Relaxed structures: NbMo

The amount of Hf in NbMo was varied, by putting it in place of one Nb atom in cells of 32, 16 and 8 atoms. In each cell the atoms and the lattice relaxed.

Hf substituting for Nb in NbMo (Pm-3m), 6.25% Hf, relaxed in r2SCAN (VASP):
{"group": "Fm-3m", "cell": {"a": 12.895}, "sites": [["Hf", "4a", 0, 0, 0], ["Mo", "32f", 0.1246, 0.1246, 0.3754], ["Mo", "32f", 0.1265, 0.1265, 0.1265], ["Nb", "4b", 0, 0, 0.5], ["Nb", "8c", 0.25, 0.25, 0.25], ["Nb", "24d", 0, 0.25, 0.25], ["Nb", "24e", 0, 0, 0.2497]]}

Hf substituting for Nb in NbMo (Pm-3m), 6.25% Hf, relaxed in PBEsol (GPAW):
{"group": "Fm-3m", "cell": {"a": 12.788}, "sites": [["Hf", "4b", 0, 0, 0.5], ["Mo", "32f", 0.1246, 0.1246, 0.1246], ["Mo", "32f", 0.1265, 0.1265, 0.3735], ["Nb", "4a", 0, 0, 0], ["Nb", "8c", 0.25, 0.25, 0.25], ["Nb", "24d", 0, 0.25, 0.25], ["Nb", "24e", 0, 0, 0.2501]]}

Hf substituting for Nb in NbMo (Pm-3m), 12.5% Hf, relaxed in r2SCAN (VASP):
{"group": "Pm-3m", "cell": {"a": 6.458}, "sites": [["Hf", "1a", 0, 0, 0], ["Mo", "8g", 0.2521, 0.2521, 0.2521], ["Nb", "1b", 0.5, 0.5, 0.5], ["Nb", "3c", 0, 0.5, 0.5], ["Nb", "3d", 0, 0, 0.5]]}

Hf substituting for Nb in NbMo (Pm-3m), 12.5% Hf, relaxed in PBEsol (GPAW):
{"group": "Pm-3m", "cell": {"a": 6.404}, "sites": [["Hf", "1a", 0, 0, 0], ["Mo", "8g", 0.2521, 0.2521, 0.2521], ["Nb", "1b", 0.5, 0.5, 0.5], ["Nb", "3c", 0, 0.5, 0.5], ["Nb", "3d", 0, 0, 0.5]]}

Hf substituting for Nb in NbMo (Pm-3m), 25% Hf, relaxed in r2SCAN (VASP):
{"group": "Im-3m", "cell": {"a": 6.474}, "sites": [["Hf", "2a", 0, 0, 0], ["Mo", "8c", 0.25, 0.25, 0.25], ["Nb", "6b", 0, 0, 0.5]]}

Hf substituting for Nb in NbMo (Pm-3m), 25% Hf, relaxed in PBEsol (GPAW):
{"group": "Im-3m", "cell": {"a": 6.42}, "sites": [["Hf", "2a", 0, 0, 0], ["Mo", "8c", 0.25, 0.25, 0.25], ["Nb", "6b", 0, 0, 0.5]]}
